Relaxed structures: Ag3PSe4

In Ag3PSe4, one Ag atom in 12 (site 2 of 2) was replaced by Mg, Mn or Pt. All runs used one cell of 32 atoms, in which the atoms and the lattice relaxed.

Ag3PSe4 (Pmn21), relaxed in r2SCAN0:
{"group": "Pmn2_1", "cell": {"a": 8.067, "b": 7.22, "c": 6.827}, "sites": [["Ag", "2a", 0, 0.1472, 0.9981], ["Ag", "4b", 0.2276, 0.2975, 0.5566], ["P", "2a", 0, 0.8075, 0.5318], ["Se", "2a", 0, 0.0855, 0.3989], ["Se", "2a", 0, 0.8066, 0.8543], ["Se", "4b", 0.2234, 0.6548, 0.4331]]}

Mg substituting for Ag (site 2 of 2) in Ag3PSe4 (Pmn21), 1 in 12, relaxed in PBEsol:
32
Lattice="0.0224 7.2182 -6.5597 0.0475 -7.2313 -6.5741 -7.8909 0.0073 -6.5251" pbc="T T T"
Se -7.829 -0.52 -17.164
Ag -6.304 -2.069 -15.816
Se -3.975 0.527 -14.006
Se -7.83 -5.833 -13.823
Se -5.801 4.628 -13.565
Se -5.771 -2.628 -13.357
P -3.921 -1.42 -12.87
Ag -5.435 -5.204 -12.674
Ag -2.321 1.992 -12.725
Ag -5.523 2.081 -12.651
Se -3.726 -1.294 -10.566
Se -7.843 -0.589 -10.587
Se -4.04 5.8 -10.61
Ag -3.79 -6.11 -10.251
Se -1.692 -4.64 -10.252
Ag -3.869 1.273 -10.255
Se -1.702 2.668 -10.28
Se -5.969 -4.677 -10.187
Se -6.033 2.645 -10.168
Mg -5.973 -2.093 -9.574
P -7.823 1.428 -9.498
P 0.04 1.445 -9.536
Ag -1.723 5.219 -9.438
Ag -1.455 -2.122 -9.315
Se -3.945 0.509 -7.47
Se -0.005 1.4 -7.291
Se -2.176 4.605 -6.966
Se -2.151 -2.655 -6.9
Ag -0.027 -1.161 -6.869
Ag -0.064 6.06 -6.796
P -3.969 -1.437 -6.316
Ag -2.388 2.057 -6.138

Mn substituting for Ag (site 2 of 2) in Ag3PSe4 (Pmn21), 1 in 12, spin-polarized, relaxed in PBEsol:
32
Lattice="0.0406 7.181 -6.6218 -0.0044 -7.1464 -6.5854 -7.8195 -0.0078 -6.5818" pbc="T T T"
Ag -6.264 -2.015 -16.109
Se -3.854 0.596 -14.223
Se -7.786 1.463 -13.978
Se -7.795 -5.783 -13.946
Se -5.649 -2.538 -13.656
Se -5.614 4.569 -13.661
Ag -7.755 5.989 -13.603
Ag -7.754 -1.066 -13.47
P -3.879 -1.305 -12.954
Ag -5.444 -5.032 -12.791
Ag -5.407 1.985 -12.739
Ag -2.319 1.982 -12.724
Se -0.07 -0.465 -10.766
Se -3.932 5.9 -10.711
Se -7.712 -0.633 -10.635
Se -3.953 -1.634 -10.435
Ag -3.986 -5.844 -10.293
Se -6.173 -4.433 -10.345
Ag -3.954 0.935 -10.27
Se -5.985 2.555 -10.286
Se -1.745 -4.532 -10.245
Se -1.916 2.572 -10.239
P -7.786 1.387 -9.599
P -0.057 1.474 -9.63
Ag -1.636 5.141 -9.51
Mn -6.044 -2.081 -9.42
Ag -1.541 -1.982 -9.3
Se -3.843 0.544 -7.431
Se -2.085 4.601 -7.014
Se -2.029 -2.592 -6.839
P -3.852 -1.394 -6.32
Ag -2.301 2.1 -6.122

Pt substituting for Ag (site 2 of 2) in Ag3PSe4 (Pmn21), 1 in 12, relaxed in PBEsol:
32
Lattice="0.043 7.2797 -6.502 -0.1085 -7.259 -6.4775 -7.827 -0.0719 -6.529" pbc="T T T"
Ag -6.331 -2.072 -15.941
Se -3.884 0.45 -13.87
Se -7.829 1.232 -13.762
Se -7.893 -5.853 -13.749
Se -5.658 -2.741 -13.497
Ag -7.748 6.109 -13.458
Ag -7.792 -1.319 -13.443
P -3.97 -1.488 -12.724
Ag -5.5 2.049 -12.68
Ag -5.562 -5.239 -12.514
Ag -2.397 2.006 -12.472
Se -7.768 -0.613 -10.632
Se -0.178 -0.501 -10.628
Se -3.842 5.887 -10.505
Se -4.15 -1.517 -10.397
Se -6.084 2.615 -10.213
Ag -4.192 -6.082 -10.093
Se -6.266 -4.538 -10.098
Ag -4.018 1.055 -10.134
Se -1.991 -4.669 -10.039
Se -1.949 2.614 -9.991
P -0.093 1.452 -9.47
Ag -1.692 -2.076 -9.308
Ag -1.441 5.183 -9.265
Pt -6.305 -1.893 -9.229
Se -3.855 0.484 -7.338
Se -5.628 -2.677 -7.019
Se -2.073 -2.706 -6.813
Se -1.99 4.63 -6.758
P -3.846 -1.464 -6.245
Ag -2.301 2.055 -6.045
P -0.022 1.485 -2.977

Pt substituting for Ag (site 2 of 2) in Ag3PSe4 (Pmn21), 1 in 12, relaxed in HSE06:
32
Lattice="-0.0826 7.3365 -6.7453 -0.0908 -7.3209 -6.7276 -8.1325 0.0042 -6.8406" pbc="T T T"
Ag -6.392 -2.034 -16.653
Se -4.216 0.609 -14.16
Se -5.902 -2.647 -14.098
Ag -8.122 6.391 -13.888
Ag -8.145 -1.355 -13.824
Ag -6.145 2.239 -13.306
P -4.271 -1.405 -13.238
Ag -6.014 -5.246 -13.062
Ag -2.447 2.178 -13.005
Se -3.956 5.821 -11.127
Se -8.079 -0.508 -10.98
Se -4.489 -1.535 -10.944
Se -0.192 -0.637 -10.913
Se -6.376 2.637 -10.714
Se -6.445 -4.776 -10.544
Se -2.038 -4.845 -10.546
Se -1.985 2.512 -10.447
Ag -4.379 -6.394 -10.183
Ag -4.267 1.009 -10.159
Ag -2.074 -2.169 -9.92
P -0.156 1.343 -9.9
Pt -6.528 -1.556 -9.484
Ag -1.469 5.076 -9.535
Se -0.113 -5.722 -7.689
Se -0.119 1.179 -7.681
Se -5.825 -2.486 -7.378
Se -4.026 0.645 -7.432
Se -2.289 -2.611 -7.317
Se -2.242 4.886 -6.996
P -3.994 -1.391 -6.583
Ag -2.186 2.257 -6.417
P -0.053 1.535 -3.177
